Computed properties of C12F8AuN5O3 (C2)

C12F8AuN5O3 was derived from C12H8AgN5O3 (C2) by replacing Ag by Au, then replacing H by F.

How was it computed?
rVV10: plane-wave DFT (our DFT code), gave the structure
HSE06+D3(BJ): hybrid DFT (VASP), at the rVV10 geometry

Computing times, on virtual CPUs of a shared AMD EPYC server
Method | k-points | One run
rVV10 (our DFT code) | 6×3×3 | 2.1 min on 1 CPU
r2SCAN+D3(BJ) (VASP) | 6×3×3 | not given
CAM-B3LYP (VASP) | 3×2×2 | not given
HSE06+D3(BJ) (VASP) | 3×2×2 | not given
One run is the wall time to compute the 29-atom cell from scratch, at fixed geometry with those k-points, plus any analysis of its bands, orbitals and charges, which differs between methods.

An atom moved by 1.4 Å as the cell relaxed, so its bonds may not be those that it was built with. The cell's proportions changed by 127% as it relaxed. The formation energy's elemental references include diamond-cubic C.

Where are the atoms?
The crystal is monoclinic, C2 (No. 5), with a = 20.191 Å, b = 7.308 Å, c = 5.212 Å, β = 94.6°. Its sites are F 4c (0.0870, 0.091, 0.230), 4c (0.2141, 0.498, 0.759), 4c (0.1817, 0.770, 0.087), 4c (0.4059, 0.192, 0.556); C 4c (0.1092, 0.255, 0.178), 4c (0.3487, 0.781, 0.020), 4c (0.3253, 0.961, 0.053), 4c (0.1574, 0.602, 0.108), 4c (0.1129, 0.561, 0.290), 4c (0.1714, 0.139, 0.817); N 4c (0.0887, 0.392, 0.324), 4c (0.1913, 0.032, 0.676), 2a (0, 0.783, 0); O 2a (0, 0.603, 0), 4c (0.4612, 0.365, 0.138); Au 2b (0, 0.377, 1/2).

What does the calculation predict?
Property | rVV10 | HSE06+D3(BJ)
Band gap (eV) | 1.26 | 2.86
Formation energy (eV/atom) | −0.458 | n/a
Volume per atom (Å³) | 13.22 | n/a
Bulk modulus (GPa) | 7 | n/a

In rVV10 the gap is direct; the valence edge is mainly O p; the conduction edge is mainly C p. CAM-B3LYP typically makes a semiconductor's gap 2.5 eV too wide. The hybrid CAM-B3LYP in the program VASP disagrees on the band gap, giving 6.15 eV.

What is known of its stability?
At 0 K, rVV10 finds no imaginary vibration at the zone centre.